Li2YSbTe2Se2 (P2/m)

This crystal was built from Li2YSbTe4 (P2/m) by replacing 50% of the Te by Se in an ordered pattern.

Method
Structure relaxed by r2SCAN in our DFT code. Also run on that structure: the hybrid HSE06 (our DFT code). Relaxed separately: PBEsol (our DFT code).

Computing times, on virtual CPUs of a shared AMD EPYC server
Method | k-points | One run
r2SCAN (our DFT code) | 4×7×4 | 76 s on 1 CPU
PBEsol (our DFT code) | 4×7×4 | 32 s on 1 CPU
r2SCAN+D3(BJ)-ATM (our DFT code) | 4×7×4 | 50 s on 1 CPU
rMGGAC (VASP) | 4×7×4 | not given
r2SCAN0 (VASP) | 2×4×2 | not given
HSE06 (our DFT code) | 2×4×2 | 63 s on 1 CPU
One run is the wall time to compute the 8-atom cell from scratch, at fixed geometry with those k-points, plus any analysis of its bands, orbitals and charges, which differs between methods.

A machine-learned potential finds that this structure, once disturbed, distorts and gains at least 12 meV per atom. Spin-orbit coupling is left out of the properties listed below, though the crystal holds Sb and Te.

Structure
The crystal is monoclinic, P2/m (No. 10), with a = 7.225 Å, b = 4.217 Å, c = 7.310 Å, β = 108.8°. Its sites are Li 1a (0, 0, 0), 1f (0, 1/2, 1/2); Y 1e (1/2, 1/2, 0); Sb 1g (1/2, 0, 1/2); Te 2m (0.231, 0, 0.746); Se 2n (0.268, 1/2, 0.255). Y has 2 Se at 2.88 and 4 Te at 3.06 Å; Sb has 4 Se at 2.92 and 2 Te at 3.04 Å.

Properties
Property | r2SCAN | HSE06 | PBEsol
Band gap (eV) | 0.89 | 1.09 | 0.60
Formation energy (eV/atom) | −1.127 | n/a | −0.980
Volume per atom (Å³) | 26.36 | n/a | 25.19
Bulk modulus (GPa) | n/a | n/a | 38
Harmonic-mean hole mass (m_e) | 0.27 | n/a | 0.24
Mean electronic permittivity | 9.49 | n/a | n/a

In r2SCAN the gap is indirect; the valence edge is mainly Te p and Se p; the conduction edge is mainly Sb p. r2SCAN0 typically makes a semiconductor's gap 0.7 eV too wide. The hybrid r2SCAN0 in the program VASP disagrees on the band gap, giving 1.86 eV.

Stability
At 0 K, r2SCAN finds it unstable, with imaginary vibration at the zone centre (down to 129i cm⁻¹).